Relaxed structures: Mn2Fe2Co

Films of Mn2Fe2Co with (010) faces were cut to different thicknesses. Each has the bulk's composition, and bare surfaces. Indices refer to the conventional cell of the ordered crystal (Fmmm). The in-plane lattice was held at the bulk's, and all atoms relaxed.

Mn2Fe2Co (Fmmm), spin-polarized, relaxed in r2SCAN (doubtful):
{"group": "Fmmm", "cell": {"a": 3.03, "b": 4.112, "c": 20.326}, "sites": [["Co", "4a", 0, 0, 0], ["Fe", "8i", 0, 0, 0.2019], ["Mn", "8i", 0, 0, 0.4019]]}

The (010) surface of Mn2Fe2Co (Fmmm), 3.9 Å film, spin-polarized, relaxed in PBEsol:
10
Lattice="10.0325 -0.0001 0 -0.3708 2.7023 0 0 0 14.9715" pbc="T T F"
Fe 5.894 0.809 6.477
Co -0.185 1.351 6.48
Fe 3.768 1.894 6.477
Mn 1.971 0.27 6.701
Mn 7.691 2.432 6.701
Mn 7.876 1.081 8.27
Mn 1.786 1.622 8.27
Co 0 0 8.491
Fe 3.953 0.542 8.495
Fe 5.709 2.16 8.495

The (010) surface of Mn2Fe2Co (Fmmm), 3.9 Å film, spin-polarized, relaxed in r2SCAN (doubtful):
10
Lattice="10.2743 -0.1195 0 -0.4119 3.0019 0 0 0 14.9715" pbc="T T F"
Mn 1.936 0.266 6.361
Mn 7.927 2.617 6.361
Fe 6.018 0.826 6.606
Co -0.206 1.501 6.636
Fe 3.844 2.057 6.606
Co 0 0 8.336
Fe 4.05 0.556 8.365
Fe 5.812 2.327 8.365
Mn 8.133 1.116 8.61
Mn 1.73 1.767 8.61

The (010) surface of Mn2Fe2Co (Fmmm), 5.9 Å film, spin-polarized, relaxed in PBEsol (doubtful):
15
Lattice="10.0325 -0.0001 0 -0.3708 2.7023 0 0 0 16.943" pbc="T T F"
Mn 1.942 0.266 6.42
Mn 7.72 2.436 6.42
Fe 5.877 0.806 6.52
Fe 3.785 1.896 6.52
Co -0.185 1.351 6.602
Co 0 0 8.472
Fe 3.924 0.538 8.472
Mn 7.855 1.078 8.472
Mn 1.806 1.624 8.472
Fe 5.738 2.164 8.472
Co -0.185 1.351 10.341
Fe 5.877 0.806 10.423
Fe 3.785 1.896 10.423
Mn 1.942 0.266 10.523
Mn 7.72 2.436 10.523

The (010) surface of Mn2Fe2Co (Fmmm), 5.9 Å film, spin-polarized, relaxed in r2SCAN (doubtful):
15
Lattice="10.2743 -0.1195 0 -0.4119 3.0019 0 0 0 16.943" pbc="T T F"
Mn 1.94 0.266 6.18
Mn 7.923 2.616 6.18
Fe 5.97 0.819 6.583
Fe 3.892 2.063 6.583
Co -0.206 1.501 6.684
Co 0 0 8.472
Fe 4.027 0.553 8.472
Mn 8.096 1.111 8.472
Mn 1.766 1.772 8.472
Fe 5.835 2.33 8.472
Co -0.206 1.501 10.259
Fe 5.97 0.819 10.36
Fe 3.892 2.063 10.36
Mn 1.94 0.266 10.763
Mn 7.923 2.616 10.763

The (010) surface of Mn2Fe2Co (Fmmm), 7.9 Å film, spin-polarized, relaxed in PBEsol:
20
Lattice="10.0325 -0.0001 0 -0.3708 2.7023 0 0 0 18.9145" pbc="T T F"
Mn 1.954 0.268 6.449
Mn 7.707 2.434 6.449
Fe 5.879 0.807 6.551
Co -0.185 1.351 6.588
Fe 3.782 1.896 6.551
Co 0 0 8.458
Fe 3.931 0.539 8.469
Mn 7.867 1.079 8.519
Mn 1.795 1.623 8.519
Fe 5.731 2.163 8.469
Mn 1.98 0.272 10.396
Fe 5.916 0.812 10.446
Fe 3.746 1.891 10.446
Mn 7.682 2.431 10.396
Co -0.185 1.351 10.457
Co 0 0 12.327
Fe 3.968 0.544 12.363
Fe 5.694 2.158 12.363
Mn 7.893 1.083 12.465
Mn 1.769 1.619 12.465

The (010) surface of Mn2Fe2Co (Fmmm), 7.9 Å film, spin-polarized, relaxed in r2SCAN (doubtful):
20
Lattice="10.2743 -0.1195 0 -0.4119 3.0019 0 0 0 18.9145" pbc="T T F"
Mn 1.894 0.26 6.025
Mn 7.968 2.622 6.025
Fe 5.998 0.823 6.604
Fe 3.865 2.059 6.604
Co -0.206 1.501 6.684
Mn 8.091 1.11 8.338
Mn 1.771 1.772 8.338
Co 0 0 8.497
Fe 4.042 0.555 8.477
Fe 5.821 2.328 8.477
Fe 6.027 0.827 10.437
Co -0.206 1.501 10.418
Fe 3.836 2.055 10.437
Mn 1.977 0.271 10.577
Mn 7.885 2.611 10.577
Co 0 0 12.231
Fe 4.071 0.559 12.311
Fe 5.792 2.324 12.311
Mn 8.174 1.121 12.89
Mn 1.688 1.761 12.89
